Relaxed structures: ZrSn3S3Se5

One point defect at a time was put into ZrSn3S3Se5: S vacancy (next to 1 Sn and 2 Zr); Se interstitial; Zr interstitial. The perfect cell has 24 atoms. Its lattice was held, and the atoms relaxed.

A neutral S vacancy (next to 1 Sn and 2 Zr) in ZrSn3S3Se5 (Pm), 24-atom cell, relaxed in PBE+D3(BJ) (VASP):
23
Lattice="0 -7.5 0 6.5606 -3.75 -0.0554 -0.1029 3.75 11.9098" pbc="T T T"
Sn 3.243 -5.625 0.028
Zr 0.18 -3.562 0.05
Zr 0.18 -0.188 0.05
Se 4.373 -7.715 1.249
Se 4.373 -3.535 1.249
Se 0.954 -5.625 1.56
Se 1.087 -1.875 1.683
Se 5.302 -5.625 4.369
Se 2.075 -3.742 4.449
Se 5.314 -1.875 4.404
Se 2.075 -0.008 4.449
Sn 6.427 -7.494 5.983
Sn 6.427 -3.756 5.983
Sn 3.178 -5.625 6.05
Sn 3.166 -1.875 6.081
S 4.287 -7.494 7.5
S 4.287 -3.756 7.5
Se 0.992 -5.625 7.663
Se 0.926 -1.875 7.67
S 2.031 -3.644 10.377
S 5.521 -1.875 10.445
S 2.031 -0.106 10.377
Sn 3.868 -5.625 10.854

A neutral Se interstitial in ZrSn3S3Se5 (Pm), 24-atom cell, relaxed in PBE+D3(BJ) (VASP):
25
Lattice="0 -7.5 0 6.5606 -3.75 -0.0554 -0.1029 3.75 11.9098" pbc="T T T"
Sn 3.533 -5.696 0.293
Sn 3.513 -9.302 0.368
Se 1.169 -5.622 1.526
Se 1.134 -1.889 1.54
Se 4.882 -7.495 1.632
Se 4.717 -3.76 1.616
Se 5.18 -5.591 4.295
Se 1.987 -3.748 4.345
Se 5.189 -1.909 4.302
Se 1.944 -0.002 4.384
Sn 6.277 -7.487 5.798
Sn 6.28 -3.756 5.918
Sn 3.026 -5.622 5.99
Sn 3.031 -1.879 5.997
S 4.163 -7.499 7.38
S 4.141 -3.754 7.43
Se 0.766 -5.563 7.536
Se 0.784 -1.924 7.55
Se 2.234 1.118 10.011
S 2.163 -1.088 10.109
S 5.416 -1.911 10.448
S 5.44 -5.603 10.457
S 2.311 -3.741 10.569
Zr 0.285 -0.02 11.543
Zr 0.08 -3.758 11.629

A neutral Zr interstitial in ZrSn3S3Se5 (Pm), 24-atom cell, relaxed in PBE+D3(BJ) (VASP):
25
Lattice="0 -7.5 0 6.5606 -3.75 -0.0554 -0.1029 3.75 11.9098" pbc="T T T"
Sn 3.08 -1.95 0.063
Se 1.028 -5.7 1.525
Se 4.403 -7.52 1.558
Se 4.403 -3.88 1.558
Se 0.864 -1.95 1.553
Zr 3.19 -5.7 3.342
Se 5.643 -5.7 4.247
Se 1.994 -3.598 4.295
Se 1.994 -0.302 4.295
Se 5.387 -1.95 4.398
Sn 6.46 -7.607 6.061
Sn 6.46 -3.793 6.061
Sn 3.271 -1.95 6.108
Sn 3.231 -5.7 6.274
S 4.342 -7.598 7.561
S 4.342 -3.802 7.561
Se 1.031 -1.95 7.691
Se 1.007 1.8 7.748
S 5.392 -1.95 10.308
S 1.953 -3.871 10.355
S 1.953 -0.029 10.355
S 5.228 -5.7 10.518
Zr 6.424 -3.808 11.678
Sn 3.134 -1.95 11.651
Zr 6.424 -0.092 11.678
